Crystal record: TlAlAsBr (Ima2)

This crystal was derived from TlGaAsBr (Ima2; itself made from TlInTe2 by substitution) by replacing Ga by Al.

PBE: plane-wave DFT (VASP), gave the structure
MACE-MPA-0: machine-learned potential, relaxed for itself

Computing times, on virtual CPUs of a shared server
Method | k-points | One run
PBE (VASP) | 5×5×5 | 2 min on 1 CPU
MACE-MPA-0 | n/a | under 1 s on 1 CPU
One run is the wall time to compute the 8-atom cell from scratch, at fixed geometry with those k-points, plus any analysis of its bands, orbitals and charges, which differs between methods.

A machine-learned potential finds that this structure, once disturbed, distorts and gains at least 38 meV per atom. Spin-orbit coupling is left out of the properties listed below, though the crystal holds Tl. The formation energy's elemental references include the Br2 molecule. In PBE, the valence edge lies off the points of symmetry and was only roughly located, which at times puts the hole mass 10% or more off.

Property | PBE | MACE-MPA-0
Band gap (eV) | 0.61 | n/a
Formation energy (eV/atom) | −0.442 | −0.479
Volume per atom (Å³) | 30.08 | 30.57
Harmonic-mean electron mass (m_e) | 0.664 | n/a
Harmonic-mean hole mass (m_e) | 0.49 | n/a

In PBE the gap is indirect; the valence edge is mainly As p; the conduction edge is mainly As p and Tl p.

At 0 K, MACE-MPA-0 finds it unstable, with imaginary vibration at the zone centre (down to 26i cm⁻¹).

data_TlAlAsBr
_symmetry_space_group_name_H-M 'Ima2'
_symmetry_Int_Tables_number 46
_cell_length_a 6.445
_cell_length_b 8.565
_cell_length_c 8.72
_cell_angle_alpha 90
_cell_angle_beta 90
_cell_angle_gamma 90
loop_
_atom_site_label
_atom_site_fract_x
_atom_site_fract_y
_atom_site_fract_z
Al1 0 0 0.7922
As1 0.25 0.6723 0.4124
Br1 0.25 0.3617 0.1039
Tl1 0 0 0.1915

Al has 2 As at 2.42 and 2 Br at 2.59 Å.